Crystal record: TiAu5 (P-62m)

TiAu5 was built from ScAu5 (P-62m) by replacing Sc by Ti.

Structure relaxed by r2SCAN in our DFT code. Relaxed separately: the hybrid HSE06 (our DFT code).

Computing times, on virtual CPUs of a shared AMD EPYC server
Method | k-points | One run
r2SCAN (our DFT code) | 9×9×8 | 68 s on 1 CPU
revTPSS (VASP) | 9×9×8 | not given
OFR2 (VASP) | 9×9×8 | not given
HSE06 (our DFT code) | 7×7×7 | 65 s on 6 CPUs
HISS (our DFT code) | 7×7×7 | 64 s on 6 CPUs
PBEsol+DMFT (w2dynamics) | 10×12×12 | not given
One run is the wall time to compute the 6-atom cell from scratch, at fixed geometry with those k-points, plus any analysis of its bands, orbitals and charges, which differs between methods. DMFT's k-points and times are for primitive cells, which can have fewer atoms, and one run covers its bands and all the iterations of its loop.

The plasma energy is the unscreened one, from the bands' slopes on the Fermi surface, which was sampled on a fine grid of its own, and not on the k-mesh. It is not the plasmon's energy, which is shifted by transitions between bands. Among metals that have been measured, Drude fits to optical data mostly come within 10% of such values for simple and noble metals. They are up to about 40% lower for transition metals and their compounds, and lower still for strongly correlated ones. The mean over directions is a root mean square. Spin-orbit coupling can matter with Au: in tests on metals with 5d elements, it lowered the plasma energy by 5% typically and 17% at most. The resistivity is only the part that phonons cause in a perfect, ordered crystal, by the Boltzmann equation with harmonic phonons and no thermal expansion. In tests, half of 74 compounds measured 1.1 to 2 times r2SCAN's value, or 1.2 to 2.1 times PBEsol's, in part from their defects. A quarter measured more, carbides often several times as much, and a few about a third less than was computed. Spin-orbit coupling is left out, and can matter with Au: in tests with Ta, W, Re, Ir and Pt, leaving it out put the resistivity 4 to 36% low. The mean over directions is the inverse of the mean conductivity, and is near a polycrystal's value. HSE06 tends to make a metal's bands too wide and its moments too large, so a GGA is often nearer to measurement.

The crystal is hexagonal (P-62m). Its primitive cell in extended XYZ format, in Å:
6
Lattice="4.9515 0 0 -2.4758 4.2881 0 0 0 4.8438" pbc="T T T"
Ti 0 0 0
Au 0 2.859 0
Au 2.476 1.429 0
Au 1.6 0 2.422
Au 1.676 2.902 2.422
Au -0.8 1.386 2.422

At 0 K, r2SCAN finds no imaginary vibration in a supercell of 72 atoms.

Formation energy (eV/atom): r2SCAN gives −0.212, HSE06 gives −0.175
Volume per atom (Å³): r2SCAN gives 17.14, HSE06 gives 17.10
Resistivity from phonons at 300 K (mean over directions), in μΩ cm: r2SCAN gives 28.6
Drude plasma energy (mean over directions), in eV: r2SCAN gives 4.55

It has no band gap in r2SCAN. It has none in HSE06 or HISS either. Dynamical mean-field theory (PBEsol+DMFT in w2dynamics; U = 3.7 eV and J = 0.57 eV on Ti d) describes the paramagnet at 600 K. Such results depend on U and J. The paramagnet is a Fermi liquid. It has a mass enhancement of 1.2 and no large unscreened d moment.